Crystal record: TiRuIr2O8 (Pmmm)

The starting structure is that of IrO2 (P4_2/mnm), with 1/4 of the Ir replaced by Ti and 1/4 of the Ir replaced by Ru in one ordered arrangement.

Method
Structure relaxed by PBE in our DFT code. Also run on that structure: LAK (VASP). Relaxed separately: the machine-learned potential MACE-MPA-0.

Computing times, on virtual CPUs of a shared Intel Xeon (Granite Rapids) server
Method | k-points | One run
PBE (our DFT code) | 10×5×5 | 98 s on 1 CPU
LAK (VASP) | 10×5×5 | not given
MACE-MPA-0 | n/a | under 1 s on 1 CPU
One run is the wall time to compute the 12-atom cell from scratch, at fixed geometry with those k-points, plus any analysis of its bands, orbitals and charges, which differs between methods.

The density of states is a broadened average over interpolated bands, and can be 20% or more from the value at the Fermi level itself. The k-mesh alone can make changes of about 3% in the density of states, so its trend here is hardly resolved.

Structure
The crystal is orthorhombic (Pmmm). Its primitive cell in POSCAR format:
TiRuIr2O8
1.0
-3.1181 0 0
0 -6.4469 0
0 0 6.4486
O Ti Ru Ir
8 1 1 2
Direct
0 0 0.3071
0.5 0.3084 0.5
0 0 0.6929
0.5 0.6916 0.5
0 0.5 0.8066
0.5 0.8039 0
0 0.5 0.1934
0.5 0.1961 0
0 0.5 0.5
0.5 0.5 0
0.5 0 0.5
0 0 0

Properties
Property | PBE | MACE-MPA-0 | LAK
Formation energy (eV/atom) | −1.370 | −1.489 | n/a
Volume per atom (Å³) | 10.80 | 11.03 | n/a
Bulk modulus (GPa) | 251 | 223 | n/a
Density of states within 0.4 eV of E_F (states/eV per atom) | 0.52 | n/a | 0.45
Shear modulus (GPa) | 99 | 65 | n/a
Highest phonon at Γ (cm⁻¹) | 738 | 674 | n/a

It has no band gap in PBE, and the states at the Fermi level are mainly O p, Ru d and Ir d.

Stability
At 0 K, PBE finds it unstable, with imaginary vibration at the zone centre (down to 136i cm⁻¹).